Relaxed structures: InAlP2

In InAlP2, one In atom in 8 was replaced by Sn or Pb. All runs used one cell of 32 atoms, in which the atoms and the lattice relaxed.

Sn substituting for In in InAlP2 (P-4m2), 1 in 8, relaxed in PBE:
{"group": "I-42m", "cell": {"a": 11.422, "c": 11.551}, "sites": [["Al", "16j", 0.0012, 0.2508, 0.2489], ["In", "2a", 0, 0, 0], ["In", "4c", 0, 0.5, 0], ["In", "8i", 0.2496, 0.2496, 0.9987], ["P", "8i", 0.1253, 0.1253, 0.1361], ["P", "8i", 0.1263, 0.1263, 0.639], ["P", "16j", 0.1248, 0.375, 0.8631], ["Sn", "2b", 0, 0, 0.5]]}

Pb substituting for In in InAlP2 (P-4m2), 1 in 8, spin-polarized, relaxed in PBE:
{"group": "I-42m", "cell": {"a": 11.473, "c": 11.555}, "sites": [["Al", "16j", 0.0001, 0.2518, 0.7526], ["In", "2a", 0, 0, 0], ["In", "4c", 0, 0.5, 0], ["In", "8i", 0.249, 0.249, 0.9995], ["P", "8i", 0.1246, 0.1246, 0.1362], ["P", "8i", 0.1318, 0.1318, 0.6448], ["P", "16j", 0.1236, 0.3745, 0.3643], ["Pb", "2b", 0, 0, 0.5]]}
